Mg6SnZnO8 (C2/m)

The starting structure is that of Mg3ZnO4 (Cmmm), with 1/2 of the Zn replaced by Sn in one ordered arrangement.

We optimised the atoms and lattice with plane-wave PBE in VASP, keeping the symmetry. For comparison we relaxed it with the machine-learned potential MACE-MPA-0.

Computing times, on virtual CPUs of a shared server
Method | k-points | One run
PBE (VASP) | 5×5×5 | not given
rSCAN (GPAW) | 5×5×5 | 19 min on 8 CPUs
HSE03 (VASP) | 3×3×3 | not given
MACE-MPA-0 | n/a | under 1 s on 1 CPU
One run is the wall time to compute the 16-atom cell from scratch, at fixed geometry with those k-points, plus any analysis of its bands, orbitals and charges, which differs between methods.

The crystal is monoclinic (C2/m). Its primitive cell in POSCAR format:
Mg6SnZnO8
1.0
5.3914 -3.1156 0.0099
5.3914 3.1156 0.0099
-1.7896 0 5.0965
O Mg Zn Sn
8 6 1 1
Direct
0.1273 0.1273 0.7548
0.6322 0.0998 0.7294
0.3678 0.9002 0.2706
0.3686 0.3686 0.2734
0.6314 0.6314 0.7266
0.0998 0.6322 0.7294
0.9002 0.3678 0.2706
0.8727 0.8727 0.2452
0.2492 0.2492 0.5024
0.2444 0.7556 0.5
0.5 0 0
0.7508 0.7508 0.4976
0.7556 0.2444 0.5
0 0.5 0
0 0 0
0.5 0.5 0

Mg has 6 O at 2.05 to 2.24 Å; Zn has 6 O at 2.20 to 2.23 Å; Sn has 6 O at 2.36 Å.

Property | PBE | MACE-MPA-0
Formation energy (eV/atom) | −2.195 | −2.311
Mean static permittivity | 27.9 | n/a
Bulk modulus (GPa) | 138 | 139
Long-wavelength refractive index | 2.13 | n/a
Shear modulus (GPa) | 75 | 66

At 0 K, PBE finds no imaginary vibration at the zone centre.